Relaxed structures: W2Se3Te

In W2Se3Te, every W atom was replaced by Mo or Re. Each began in the structure of W2Se3Te, and the atoms and the lattice relaxed within its symmetry.

W2Se3Te (P3m1), relaxed in LDA (SIESTA):
{"group": "P3m1", "cell": {"a": 3.325, "c": 12.912}, "sites": [["Se", "1a", 0, 0, 0.1111], ["Se", "1c", "2/3", "1/3", 0.6252], ["Se", "1c", "2/3", "1/3", 0.8835], ["Te", "1a", 0, 0, 0.3868], ["W", "1a", 0, 0, 0.7542], ["W", "1c", "2/3", "1/3", 0.2392]]}

Re2Se3Te (P3m1), spin-polarized, unstable to distortion according to a learned potential, relaxed in LDA (SIESTA):
{"group": "P3m1", "cell": {"a": 3.28, "c": 12.819}, "sites": [["Re", "1a", 0, 0, 0.7549], ["Re", "1c", "2/3", "1/3", 0.2356], ["Se", "1a", 0, 0, 0.109], ["Se", "1c", "2/3", "1/3", 0.6243], ["Se", "1c", "2/3", "1/3", 0.8844], ["Te", "1a", 0, 0, 0.3917]]}

Re2Se3Te (P3m1), held on the lattice of W2Se3Te, spin-polarized, relaxed in LDA (SIESTA):
{"group": "P3m1", "cell": {"a": 3.325, "c": 12.916}, "sites": [["Re", "1a", 0, 0, 0.7542], ["Re", "1c", "2/3", "1/3", 0.2364], ["Se", "1a", 0, 0, 0.1129], ["Se", "1c", "2/3", "1/3", 0.6265], ["Se", "1c", "2/3", "1/3", 0.88], ["Te", "1a", 0, 0, 0.39]]}
